Relaxed structures: CuRhO2

Shear strain was applied to CuRhO2 between [0001] and [1-100]. The strain is the decrease of the right angle between them, in hundredths of a radian. Only the atoms relaxed in the strained cells.

CuRhO2 (R-3m), +0.75% shear strain between [0001] and [1-100], relaxed in PBEsol (VASP):
{"group": "C2/m", "cell": {"a": 5.318, "b": 3.07, "c": 5.909, "beta": 107.03}, "sites": [["Cu", "2a", 0, 0, 0], ["O", "4i", 0.1091, 0, 0.3233], ["Rh", "2d", 0, 0.5, 0.5]]}

CuRhO2 (R-3m), +1.5% shear strain between [0001] and [1-100], relaxed in PBEsol (VASP):
{"group": "C2/m", "cell": {"a": 5.318, "b": 3.07, "c": 5.896, "beta": 106.64}, "sites": [["Cu", "2a", 0, 0, 0], ["O", "4i", 0.1103, 0, 0.3233], ["Rh", "2d", 0, 0.5, 0.5]]}

CuRhO2 (R-3m), +2.25% shear strain between [0001] and [1-100], relaxed in PBEsol (VASP):
{"group": "C2/m", "cell": {"a": 5.319, "b": 3.07, "c": 5.884, "beta": 106.24}, "sites": [["Cu", "2a", 0, 0, 0], ["O", "4i", 0.1116, 0, 0.3233], ["Rh", "2d", 0, 0.5, 0.5]]}
